Relaxed structures: SnSi5C6

In SnSi5C6, one C atom in 18 (site 1 of 6) was replaced by B, N or P. All runs used one cell of 36 atoms, in which the atoms and the lattice relaxed.

B substituting for C (site 1 of 6) in SnSi5C6 (P3m1), 1 in 18, relaxed in PBE (VASP):
{"group": "P31m", "cell": {"a": 5.515, "c": 15.788}, "sites": [["B", "1a", 0, 0, 0.1165], ["C", "1a", 0, 0, 0.6344], ["C", "2b", "1/3", "2/3", 0.1161], ["C", "2b", "1/3", "2/3", 0.6344], ["C", "3c", 0, 0.3362, 0.9529], ["C", "3c", 0, 0.3373, 0.2748], ["C", "3c", 0, 0.6673, 0.7936], ["C", "3c", 0, 0.6674, 0.4758], ["Si", "1a", 0, 0, 0.5143], ["Si", "1a", 0, 0, 0.9921], ["Si", "2b", "1/3", "2/3", 0.514], ["Si", "2b", "1/3", "2/3", 0.9939], ["Si", "3c", 0, 0.3345, 0.8332], ["Si", "3c", 0, 0.3398, 0.1559], ["Si", "3c", 0, 0.667, 0.6739], ["Sn", "3c", 0, 0.6691, 0.3358]]}

N substituting for C (site 1 of 6) in SnSi5C6 (P3m1), 1 in 18, relaxed in PBE (VASP):
{"group": "P31m", "cell": {"a": 5.49, "c": 15.658}, "sites": [["C", "1a", 0, 0, 0.635], ["C", "2b", "1/3", "2/3", 0.1149], ["C", "2b", "1/3", "2/3", 0.635], ["C", "3c", 0, 0.3305, 0.2718], ["C", "3c", 0, 0.3321, 0.9564], ["C", "3c", 0, 0.6663, 0.7958], ["C", "3c", 0, 0.6663, 0.4751], ["N", "1a", 0, 0, 0.1145], ["Si", "1a", 0, 0, 0.5134], ["Si", "1a", 0, 0, 0.9925], ["Si", "2b", "1/3", "2/3", 0.5135], ["Si", "2b", "1/3", "2/3", 0.9934], ["Si", "3c", 0, 0.3324, 0.834], ["Si", "3c", 0, 0.3376, 0.156], ["Si", "3c", 0, 0.6665, 0.6744], ["Sn", "3c", 0, 0.6653, 0.334]]}

P substituting for C (site 1 of 6) in SnSi5C6 (P3m1), 1 in 18, relaxed in PBE (VASP):
{"group": "P31m", "cell": {"a": 5.554, "c": 15.856}, "sites": [["C", "1a", 0, 0, 0.6346], ["C", "2b", "1/3", "2/3", 0.1154], ["C", "2b", "1/3", "2/3", 0.6347], ["C", "3c", 0, 0.3382, 0.9513], ["C", "3c", 0, 0.3391, 0.277], ["C", "3c", 0, 0.6672, 0.4771], ["C", "3c", 0, 0.6678, 0.7931], ["P", "1a", 0, 0, 0.1163], ["Si", "1a", 0, 0, 0.5147], ["Si", "1a", 0, 0, 0.9773], ["Si", "2b", "1/3", "2/3", 0.5146], ["Si", "2b", "1/3", "2/3", 0.9917], ["Si", "3c", 0, 0.336, 0.8304], ["Si", "3c", 0, 0.376, 0.1622], ["Si", "3c", 0, 0.6671, 0.6732], ["Sn", "3c", 0, 0.6706, 0.3376]]}
